FeCoSn (P3m1)

FeCoSn was built from FeCoAl (P3m1) by replacing Al by In, then replacing In by Sn.

Method
We optimised the atoms and lattice with plane-wave PBEsol in VASP, keeping the symmetry. We then ran r2SCAN (GPAW) and SOGGA11 (VASP) on the result. For comparison we relaxed it with the machine-learned potential PET-OMat-S.

Computing times, on virtual CPUs of a shared Intel Xeon server
Method | k-points | One run
PBEsol (VASP) | 11×11×7 | not given
SOGGA11 (VASP) | 11×11×7 | not given
r2SCAN (GPAW) | 11×11×7 | 7.5 min on 8 CPUs
PET-OMat-S | n/a | under 1 s on 1 CPU
PBEsol+DMFT (w2dynamics) | 14×14×10 | not given
One run is the wall time to compute the 6-atom cell from scratch, at fixed geometry with those k-points, plus any analysis of its bands, orbitals and charges, which differs between methods. DMFT's k-points and times are for primitive cells, which can have fewer atoms, and one run covers its bands and all the iterations of its loop.

SOGGA11 is a GGA of the Minnesota family, which keeps the gradient expansion to second order and was otherwise fitted to molecules. The density of states is a broadened average over interpolated bands, and can be 20% or more from the value at the Fermi level itself. The spins were started parallel, and another order may lie lower.

Structure
data_FeCoSn
_symmetry_space_group_name_H-M 'P3m1'
_symmetry_Int_Tables_number 156
_cell_length_a 4.216
_cell_length_b 4.216
_cell_length_c 5.258
_cell_angle_alpha 90
_cell_angle_beta 90
_cell_angle_gamma 120
loop_
_atom_site_label
_atom_site_fract_x
_atom_site_fract_y
_atom_site_fract_z
Sn1 0.3333 0.6667 0.684
Sn2 0.6667 0.3333 0.3075
Fe1 0 0 0.0036
Fe2 0.3333 0.6667 0.1623
Co1 0 0 0.498
Co2 0.6667 0.3333 0.8269

Stability
At 0 K, PET-OMat-S finds no imaginary vibration in a supercell of 48 atoms.

Properties
Property | Method and value
Formation energy (eV/atom) | PBEsol gives 0.015, PET-OMat-S gives 0.059
Spin moment per atom (μB) | PBEsol gives 1.00, r2SCAN gives 1.11, SOGGA11 gives 1.00
Volume per atom (Å³) | PBEsol gives 13.49, PET-OMat-S gives 14.14
Bulk modulus (GPa) | PET-OMat-S gives 139
Density of states at E_F (states/eV per atom) | PBEsol gives 0.42, r2SCAN gives 0.56, SOGGA11 gives 0.51

It has no band gap in PBEsol, and the states at the Fermi level are mainly Co d and Fe d. Dynamical mean-field theory (PBEsol+DMFT in w2dynamics; U = 7.3 eV and J = 0.88 eV on Co d; U = 6.6 eV and J = 0.82 eV on Fe d) describes the paramagnet at 600 K. Such results depend on U and J. The paramagnet is a bad metal, in which d electrons of Fe scatter too strongly to form quasiparticles, so it has no mass enhancement. It has unscreened d moments of up to 2.5 μB.

Experiment
A sample of this composition has been made, with a cell that fits P63/mmc (Li et al., 2018).